Relaxed structures: PbSnSSe

Films of PbSnSSe with (010) faces were cut to different thicknesses. Each has the bulk's composition, and bare surfaces. Indices refer to the conventional cell of the ordered crystal (Cm). On the hexagonal axes of the simpler crystal in which Sn and Pb aren't told apart, (010) is of the type {11-20}. The in-plane lattice was held at the bulk's, and all atoms relaxed.

PbSnSSe (Cm), relaxed in HSE06:
{"group": "Cm", "cell": {"a": 7.345, "b": 12.683, "c": 7.457, "beta": 108.59}, "sites": [["Pb", "2a", 0.1622, 0, 0.5006], ["Pb", "4b", 0.1537, 0.167, 0.9783], ["S", "2a", 0.4175, 0.5, 0.7677], ["S", "4b", 0.4324, 0.1592, 0.7646], ["Se", "2a", 0.4303, 0, 0.269], ["Se", "4b", 0.4245, 0.3275, 0.267], ["Sn", "2a", 0.1555, 0.5, 0.9647], ["Sn", "4b", 0.1567, 0.3336, 0.4891]]}

PbSnSSe (Cm), relaxed in PBEsol:
{"group": "Cm", "cell": {"a": 7.258, "b": 12.553, "c": 7.244, "beta": 109.47}, "sites": [["Pb", "2a", 0.1704, 0, 0.5096], ["Pb", "4b", 0.1628, 0.1649, 0.9899], ["S", "2a", 0.4007, 0.5, 0.7449], ["S", "4b", 0.424, 0.1663, 0.7489], ["Se", "2a", 0.4289, 0, 0.2578], ["Se", "4b", 0.4125, 0.3332, 0.251], ["Sn", "2a", 0.164, 0.5, 0.9879], ["Sn", "4b", 0.1688, 0.332, 0.51]]}

PbSnSSe (Cm), relaxed in r2SCAN:
{"group": "Cm", "cell": {"a": 7.362, "b": 12.691, "c": 7.452, "beta": 108.48}, "sites": [["Pb", "2a", 0.1601, 0, 0.5007], ["Pb", "4b", 0.1525, 0.1673, 0.9785], ["S", "2a", 0.4176, 0.5, 0.7677], ["S", "4b", 0.4346, 0.1587, 0.7639], ["Se", "2a", 0.431, 0, 0.2695], ["Se", "4b", 0.4257, 0.3272, 0.2665], ["Sn", "2a", 0.1557, 0.5, 0.9653], ["Sn", "4b", 0.155, 0.334, 0.4896]]}

The (010) surface of PbSnSSe (Cm), 6.3 Å film, relaxed in HSE06:
12
Lattice="7.3861 0.0546 0 -2.4139 7.0144 0 0 0 17.2185" pbc="T T F"
Se 4.347 4.045 6.546
Pb 6.47 2.521 6.604
Sn 1.365 6.02 6.647
S 1.813 0.367 6.731
Se 5.343 0.581 8.609
Pb 2.9 2.43 8.609
S 0.447 4.208 8.609
Sn -1.945 5.809 8.609
S 1.813 0.367 10.487
Pb 6.47 2.521 10.614
Sn 1.365 6.02 10.571
Se 4.347 4.045 10.673

The (010) surface of PbSnSSe (Cm), 6.3 Å film, relaxed in PBEsol:
12
Lattice="7.2419 -0.0012 0 -2.4187 6.8436 0 0 0 17.2185" pbc="T T F"
Pb 6.356 2.399 6.582
Se 4.211 3.945 6.552
Sn 1.326 5.823 6.635
S 1.756 0.358 6.735
Se 5.251 0.518 8.609
Pb 2.795 2.338 8.609
S 0.399 4.059 8.609
Sn -1.973 5.666 8.609
S 1.756 0.358 10.484
Pb 6.356 2.399 10.636
Sn 1.326 5.823 10.584
Se 4.211 3.945 10.667

The (010) surface of PbSnSSe (Cm), 6.3 Å film, relaxed in r2SCAN:
12
Lattice="7.386 0.0571 0 -2.4117 7.0341 0 0 0 17.2185" pbc="T T F"
Pb 6.484 2.524 6.607
Se 4.353 4.058 6.554
Sn 1.367 6.044 6.636
S 1.8 0.364 6.737
Se 5.346 0.577 8.609
Pb 2.887 2.448 8.609
S 0.459 4.229 8.609
Sn -1.957 5.824 8.609
S 1.8 0.364 10.481
Pb 6.484 2.524 10.612
Sn 1.367 6.044 10.582
Se 4.353 4.058 10.665

The (010) surface of PbSnSSe (Cm), 12.6 Å film, relaxed in HSE06:
24
Lattice="7.3861 0.0546 0 -2.4139 7.0144 0 0 0 23.4953" pbc="T T F"
Pb -0.592 2.232 6.361
Sn 1.708 5.772 6.512
Se 4.551 3.936 6.796
S 2.005 0.211 6.952
S 0.821 3.829 8.079
Se 5.751 0.338 8.184
Pb 3.008 2.256 8.642
Sn -1.783 5.708 8.558
Pb 6.256 2.761 10.627
Sn 1.175 6.127 10.649
S 1.055 1.172 11.118
Se 3.391 4.536 11.099
Se 4.598 1.029 12.396
S -0.152 4.68 12.377
Sn 2.382 2.62 12.846
Pb 5.049 6.268 12.868
Sn -0.576 2.201 14.937
Pb 1.801 5.763 14.854
Se 4.544 3.845 15.311
S 2.028 0.322 15.416
S 0.798 3.718 16.543
Se 5.758 0.429 16.699
Sn 2.915 2.265 16.984
Pb -1.799 5.739 17.135

The (010) surface of PbSnSSe (Cm), 12.6 Å film, relaxed in PBEsol:
24
Lattice="7.2419 -0.0012 0 -2.4187 6.8436 0 0 0 23.4953" pbc="T T F"
Pb -0.548 2.136 6.467
Sn 1.7 5.568 6.6
Se 4.406 3.81 6.845
S 1.949 0.216 6.981
S 0.76 3.739 8.231
Se 5.623 0.285 8.341
Pb 2.963 2.135 8.732
Sn -1.745 5.548 8.661
Pb 6.06 2.67 10.604
Sn 1.049 5.995 10.652
S 1.014 1.109 11.066
Se 3.295 4.421 11.057
Se 4.505 1 12.438
S -0.195 4.531 12.429
Sn 2.258 2.573 12.843
Pb 4.851 6.092 12.891
Sn -0.535 2.126 14.834
Pb 1.754 5.557 14.763
Se 4.414 3.707 15.154
S 1.97 0.318 15.264
S 0.74 3.638 16.514
Se 5.616 0.388 16.651
Sn 2.91 2.146 16.895
Pb -1.757 5.558 17.028

The (010) surface of PbSnSSe (Cm), 12.6 Å film, relaxed in r2SCAN:
24
Lattice="7.386 0.0571 0 -2.4117 7.0341 0 0 0 23.4953" pbc="T T F"
Pb -0.583 2.237 6.346
Sn 1.707 5.789 6.498
Se 4.557 3.946 6.794
S 2.006 0.215 6.949
S 0.828 3.838 8.075
Se 5.751 0.34 8.169
Pb 3.014 2.26 8.645
Sn -1.786 5.727 8.554
Pb 6.249 2.78 10.614
Sn 1.174 6.141 10.651
S 1.048 1.178 11.113
Se 3.392 4.55 11.106
Se 4.597 1.033 12.389
S -0.158 4.695 12.382
Sn 2.38 2.624 12.844
Pb 5.044 6.298 12.882
Sn -0.58 2.21 14.941
Pb 1.808 5.777 14.85
Se 4.546 3.857 15.326
S 2.033 0.321 15.421
S 0.801 3.732 16.546
Se 5.763 0.429 16.701
Sn 2.913 2.272 16.997
Pb -1.789 5.754 17.149

The (010) surface of PbSnSSe (Cm), 18.8 Å film, relaxed in HSE06:
36
Lattice="7.3861 0.0546 0 -2.4139 7.0144 0 0 0 29.7722" pbc="T T F"
Pb 6.413 2.734 6.386
Se 4.129 4.321 6.51
Sn 1.202 6.094 6.477
S 1.532 0.514 6.709
Se 5.242 0.748 8.094
S 0.338 4.309 8.282
Pb 2.789 2.518 8.408
Sn 5.242 6.006 8.369
Pb 6.572 2.352 10.65
Sn 1.552 5.883 10.691
S 2.003 0.518 10.831
Se 4.231 3.844 10.783
S 0.631 4.103 12.432
Sn 2.947 2.228 12.683
Se 5.468 0.557 12.805
Pb -1.799 5.741 12.775
S 1.91 0.18 14.886
Sn 6.551 2.201 14.886
Se 4.516 3.908 14.886
Pb 1.625 5.625 14.886
Se 5.468 0.557 16.967
Pb -1.799 5.741 16.997
Sn 2.947 2.228 17.089
S 0.631 4.103 17.34
S 2.003 0.518 18.941
Se 4.231 3.844 18.989
Pb 6.572 2.352 19.123
Sn 1.552 5.883 19.081
Pb 2.789 2.518 21.364
Sn 5.242 6.006 21.403
S 0.338 4.309 21.49
Se 5.242 0.748 21.679
S 1.532 0.514 23.064
Se 4.129 4.321 23.262
Sn 1.202 6.094 23.296
Pb 6.413 2.734 23.386

The (010) surface of PbSnSSe (Cm), 18.8 Å film, relaxed in PBEsol:
36
Lattice="7.2419 -0.0012 0 -2.4187 6.8436 0 0 0 29.7722" pbc="T T F"
Pb 6.33 2.443 6.52
Se 4.06 4.077 6.538
Sn 1.272 5.828 6.587
S 1.59 0.451 6.699
Se 5.184 0.551 8.389
S 0.351 4.08 8.396
Pb 2.723 2.354 8.463
Sn 5.193 5.723 8.46
Pb -0.783 2.321 10.685
S 1.826 0.483 10.799
Se 4.092 3.887 10.766
Sn 1.492 5.735 10.771
Sn 2.803 2.223 12.732
S 0.516 3.93 12.693
Se 5.296 0.534 12.772
Pb -1.897 5.691 12.795
S 1.763 0.507 14.886
Sn -0.754 2.293 14.886
Se 4.178 3.816 14.886
Pb 1.544 5.658 14.886
Se 5.296 0.534 17.001
Sn 2.803 2.223 17.04
Pb -1.897 5.691 16.977
S 0.516 3.93 17.079
S 1.826 0.483 18.973
Se 4.092 3.887 19.006
Sn 1.492 5.735 19.002
Pb -0.783 2.321 19.087
Pb 2.723 2.354 21.309
Sn 5.193 5.723 21.312
Se 5.184 0.551 21.383
S 0.351 4.08 21.376
S 1.59 0.451 23.074
Se 4.06 4.077 23.234
Sn 1.272 5.828 23.185
Pb 6.33 2.443 23.252

The (010) surface of PbSnSSe (Cm), 18.8 Å film, relaxed in r2SCAN:
36
Lattice="7.386 0.0571 0 -2.4117 7.0341 0 0 0 29.7722" pbc="T T F"
Pb 6.42 2.767 6.371
Se 4.123 4.348 6.524
Sn 1.186 6.125 6.463
S 1.514 0.529 6.723
Se 5.235 0.767 8.061
S 0.334 4.342 8.284
Pb 2.771 2.545 8.422
Sn 5.219 6.044 8.379
Pb 6.586 2.34 10.634
Sn 1.565 5.903 10.679
S 2.013 0.52 10.84
Se 4.241 3.831 10.794
S 0.652 4.106 12.405
Sn 2.943 2.234 12.692
Se 5.476 0.546 12.806
Pb -1.797 5.751 12.769
S 1.923 0.146 14.886
Sn 6.561 2.184 14.886
Se 4.536 3.909 14.886
Pb 1.638 5.598 14.886
Se 5.476 0.546 16.966
Pb -1.797 5.751 17.003
Sn 2.943 2.234 17.08
S 0.652 4.106 17.367
S 2.013 0.52 18.932
Se 4.241 3.831 18.978
Pb 6.586 2.34 19.138
Sn 1.565 5.903 19.093
Pb 2.771 2.545 21.35
Sn 5.219 6.044 21.393
S 0.334 4.342 21.488
Se 5.235 0.767 21.711
S 1.514 0.529 23.049
Se 4.123 4.348 23.248
Sn 1.186 6.125 23.309
Pb 6.42 2.767 23.401
